NaLa2TlSe3S (Pm)

NaLa2TlSe3S was built from NaLa2TlTe4 (P2/m) by replacing Te by Se, then replacing 25% of the Se by S in an ordered pattern.

How was it computed?
PBEsol: plane-wave DFT (VASP), gave the structure
HSE06: hybrid DFT (VASP), relaxed for itself
PET-OMat-S: machine-learned potential, relaxed for itself

Computing times, on virtual CPUs of a shared Intel Xeon server
Method | k-points | One run
PBEsol (VASP) | 4×6×4 | 4.6 min on 1 CPU
r2SCAN (VASP) | 4×6×4 | 4.4 min on 2 CPUs
HSE06 (VASP) | 2×4×2 | 3.7 min on 16 CPUs
PET-OMat-S | n/a | under 1 s on 1 CPU
One run is the wall time to compute the 8-atom cell from scratch, at fixed geometry with those k-points, plus any analysis of its bands, orbitals and charges, which differs between methods. Semilocal runs correct the energies, forces and stresses of HSE06 (VASP) for a coarse k-mesh, and a single run's time leaves them out.

Spin-orbit coupling is left out of the properties listed below, though the crystal holds Tl. The formation energy's elemental references include the S8 molecule. The HSE06 k-mesh is coarse, which can put its gap about 0.05 eV off.

What does the calculation predict?
Band gap (eV): PBEsol gives 1.38, HSE06 gives 2.24
Formation energy (eV/atom): PBEsol gives −1.576, HSE06 gives −1.798, PET-OMat-S gives −1.620
Volume per atom (Å³): PBEsol gives 28.91, HSE06 gives 30.16, PET-OMat-S gives 30.48
Bulk modulus (GPa): PBEsol gives 39, PET-OMat-S gives 33

In PBEsol the gap is indirect; the valence edge is mainly Se p and Tl s; the conduction edge is mainly La d. LDA in the program GPAW has no result, as it didn't converge within the allowed steps.

What is known of its stability?
At 0 K, PBEsol finds no imaginary vibration at the zone centre.

Where are the atoms?
{"space_group": "Pm (No. 6)", "abc_angstrom": [7.487, 4.311, 7.641], "angles": [90, 110.32, 90], "sites": [["Na", "1a", 0.998, 0, 0.0054], ["S", "1a", 0.2389, 0, 0.7021], ["Se", "1a", 0.7572, 0, 0.2779], ["Se", "1b", 0.2519, 0.5, 0.2704], ["Se", "1b", 0.7527, 0.5, 0.7345], ["La", "1b", 0.0075, 0.5, 0.5079], ["La", "1a", 0.4993, 0, 0.504], ["Tl", "1b", 0.4945, 0.5, 0.9978]]}